Relaxed structures: AgAu3O2

Biaxial strain was applied to AgAu3O2 in the (0001) plane. Positive strain is tensile. Indices refer to the conventional cell of the ordered crystal (R-3m). The atoms and the rest of the lattice relaxed, so that the only stress is the imposed one.

AgAu3O2 (R-3m), relaxed in TPSS (VASP):
{"group": "R-3m", "cell": {"a": 6.069, "c": 10.086}, "sites": [["Ag", "3b", 0, 0, 0.5], ["Au", "9d", 0, 0.5, 0.5], ["O", "6c", 0, 0, 0.2726]]}

AgAu3O2 (R-3m), relaxed in revPBE (SIESTA):
{"group": "R-3m", "cell": {"a": 6.147, "c": 10.363}, "sites": [["Ag", "3b", 0, 0, 0.5], ["Au", "9d", 0, 0.5, 0.5], ["O", "6c", 0, 0, 0.2716]]}

AgAu3O2 (R-3m), -1.5% biaxial strain in the (0001) plane, relaxed in PBEsol (our DFT code):
{"group": "R-3m", "cell": {"a": 5.906, "c": 10.206}, "sites": [["Ag", "3b", 0, 0, 0.5], ["Au", "9d", 0, 0.5, 0.5], ["O", "6c", 0, 0, 0.2741]]}

AgAu3O2 (R-3m), -1.5% biaxial strain in the (0001) plane, relaxed in TPSS (VASP):
{"group": "R-3m", "cell": {"a": 5.978, "c": 10.307}, "sites": [["Ag", "3b", 0, 0, 0.5], ["Au", "9d", 0, 0.5, 0.5], ["O", "6c", 0, 0, 0.2751]]}

AgAu3O2 (R-3m), -1.5% biaxial strain in the (0001) plane, relaxed in revPBE (SIESTA):
{"group": "R-3m", "cell": {"a": 6.054, "c": 10.577}, "sites": [["Ag", "3b", 0, 0, 0.5], ["Au", "9d", 0, 0.5, 0.5], ["O", "6c", 0, 0, 0.2739]]}

AgAu3O2 (R-3m), -0.75% biaxial strain in the (0001) plane, relaxed in PBEsol (our DFT code):
{"group": "R-3m", "cell": {"a": 5.951, "c": 10.091}, "sites": [["Ag", "3b", 0, 0, 0.5], ["Au", "9d", 0, 0.5, 0.5], ["O", "6c", 0, 0, 0.273]]}

AgAu3O2 (R-3m), -0.75% biaxial strain in the (0001) plane, relaxed in TPSS (VASP):
{"group": "R-3m", "cell": {"a": 6.024, "c": 10.197}, "sites": [["Ag", "3b", 0, 0, 0.5], ["Au", "9d", 0, 0.5, 0.5], ["O", "6c", 0, 0, 0.2739]]}

AgAu3O2 (R-3m), -0.75% biaxial strain in the (0001) plane, relaxed in revPBE (SIESTA):
{"group": "R-3m", "cell": {"a": 6.1, "c": 10.473}, "sites": [["Ag", "3b", 0, 0, 0.5], ["Au", "9d", 0, 0.5, 0.5], ["O", "6c", 0, 0, 0.2728]]}

AgAu3O2 (R-3m), +0.75% biaxial strain in the (0001) plane, relaxed in PBEsol (our DFT code):
{"group": "R-3m", "cell": {"a": 6.041, "c": 9.859}, "sites": [["Ag", "3b", 0, 0, 0.5], ["Au", "9d", 0, 0.5, 0.5], ["O", "6c", 0, 0, 0.2705]]}

AgAu3O2 (R-3m), +0.75% biaxial strain in the (0001) plane, relaxed in TPSS (VASP):
{"group": "R-3m", "cell": {"a": 6.115, "c": 9.975}, "sites": [["Ag", "3b", 0, 0, 0.5], ["Au", "9d", 0, 0.5, 0.5], ["O", "6c", 0, 0, 0.2713]]}

AgAu3O2 (R-3m), +0.75% biaxial strain in the (0001) plane, relaxed in revPBE (SIESTA):
{"group": "R-3m", "cell": {"a": 6.193, "c": 10.263}, "sites": [["Ag", "3b", 0, 0, 0.5], ["Au", "9d", 0, 0.5, 0.5], ["O", "6c", 0, 0, 0.2704]]}

AgAu3O2 (R-3m), +1.5% biaxial strain in the (0001) plane, relaxed in PBEsol (our DFT code):
{"group": "R-3m", "cell": {"a": 6.086, "c": 9.743}, "sites": [["Ag", "3b", 0, 0, 0.5], ["Au", "9d", 0, 0.5, 0.5], ["O", "6c", 0, 0, 0.2691]]}

AgAu3O2 (R-3m), +1.5% biaxial strain in the (0001) plane, relaxed in TPSS (VASP):
{"group": "R-3m", "cell": {"a": 6.16, "c": 9.862}, "sites": [["Ag", "3b", 0, 0, 0.5], ["Au", "9d", 0, 0.5, 0.5], ["O", "6c", 0, 0, 0.2698]]}

AgAu3O2 (R-3m), +1.5% biaxial strain in the (0001) plane, relaxed in revPBE (SIESTA):
{"group": "R-3m", "cell": {"a": 6.239, "c": 10.14}, "sites": [["Ag", "3b", 0, 0, 0.5], ["Au", "9d", 0, 0.5, 0.5], ["O", "6c", 0, 0, 0.2692]]}

AgAu3O2 (R-3m), +1.5% biaxial strain in the (0001) plane, other dimensions held, relaxed in PBEsol (our DFT code):
{"group": "R-3m", "cell": {"a": 6.086, "c": 9.976}, "sites": [["Ag", "3b", 0, 0, 0.5], ["Au", "9d", 0, 0.5, 0.5], ["O", "6c", 0, 0, 0.2677]]}

AgAu3O2 (R-3m), +1.5% biaxial strain in the (0001) plane, other dimensions held, relaxed in TPSS (VASP):
{"group": "R-3m", "cell": {"a": 6.16, "c": 10.086}, "sites": [["Ag", "3b", 0, 0, 0.5], ["Au", "9d", 0, 0.5, 0.5], ["O", "6c", 0, 0, 0.2686]]}

AgAu3O2 (R-3m), +1.5% biaxial strain in the (0001) plane, other dimensions held, relaxed in revPBE (SIESTA):
{"group": "R-3m", "cell": {"a": 6.239, "c": 10.363}, "sites": [["Ag", "3b", 0, 0, 0.5], ["Au", "9d", 0, 0.5, 0.5], ["O", "6c", 0, 0, 0.2679]]}
